CsPbGaCl6 (P312)

This crystal was modelled from CsPbInCl6 (P312) by replacing In by Ga.

How was it computed?
We optimised the atoms and lattice with plane-wave r2SCAN in our DFT code, keeping the symmetry. We then ran the hybrid HSE06 (VASP) on the result. For comparison we relaxed it with PBEsol (our DFT code).

Computing times, on virtual CPUs of a shared AMD EPYC server
Method | k-points | One run
r2SCAN (our DFT code) | 4×4×4 | 48 s on 1 CPU
PBEsol (our DFT code) | 4×4×4 | 32 s on 1 CPU
mBJ (VASP) | 4×4×4 | not given
TASK (VASP) | 4×4×4 | not given
DD-r2SCANH (VASP) | 2×2×2 | not given
HSE06 (VASP) | 2×2×2 | not given
HSE06+BSE (VASP) | 5×5×4 | not given
One run is the wall time to compute the 9-atom cell from scratch, at fixed geometry with those k-points, plus any analysis of its bands, orbitals and charges, which differs between methods. One run of DD-r2SCANH (VASP) leaves out the run for its permittivity. The time of a method with +BSE in its name includes its semilocal bands and screening, but not the run whose gap it borrows.

Spin-orbit coupling is left out of the properties listed below, though the crystal holds Pb.

Where are the atoms?
The crystal is trigonal (P312). Its primitive cell in extended XYZ format, in Å:
9
Lattice="3.5076 6.0753 0 3.5076 -6.0753 0 0 0 -7.4689" pbc="T T T"
Cl 1.578 2.074 -5.139
Cl 4.515 3.672 -5.139
Cl 4.43 0.33 -5.139
Cl 5.437 2.074 -2.33
Cl 2.5 3.672 -2.33
Cl 2.585 0.33 -2.33
Ga 3.508 2.025 -3.734
Cs 0 0 0
Pb 3.508 -2.025 -3.734

What does the calculation predict?
Band gap (eV): r2SCAN gives 3.86, HSE06 gives 4.58, PBEsol gives 3.30
Formation energy (eV/atom): r2SCAN gives −1.549, PBEsol gives −1.378
Volume per atom (Å³): r2SCAN gives 35.37, PBEsol gives 34.32
Bulk modulus (GPa): PBEsol gives 14
Harmonic-mean electron mass (m_e): r2SCAN gives 1.346, PBEsol gives 1.270
Mean electronic permittivity: r2SCAN gives 2.75, PBEsol gives 2.97

In r2SCAN the gap is indirect; the valence edge is mainly Cl p; the conduction edge is mainly Ga s and Cl p. The hybrid DD-r2SCANH in the program VASP disagrees on the band gap, giving 6.40 eV. TASK in the program GPAW has no result, as it didn't converge within the allowed steps. Excitons were added by the Bethe-Salpeter equation (HSE06+BSE, in VASP), on PBEsol bands moved rigidly to the gap of HSE06. In tests, such excitons' binding energies lay up to 35% above those of published calculations. The ions are held still. In a polar crystal their screening weakens the real binding, at times severalfold if it is well under 1 eV. The equation's k-mesh and limited bands can put its refractive index 5% off, or 10% near the absorption edge. HSE06's gap is often 1 to 3 eV too narrow in a wide-gap crystal, and about 1 eV in a thin film, which puts the excitons too low by as much, and an index up to 15% too high. In HSE06+BSE, the lowest direct exciton's binding energy is 1.34 eV, the lowest bright exciton's energy is 3.39 eV and the mean refractive index at 589 nm is 1.92. The binding energy counts from the smallest direct gap, and that exciton is bright.

What is known of its stability?
At 0 K, r2SCAN finds it unstable, with imaginary vibration at the zone centre (down to 35i cm⁻¹).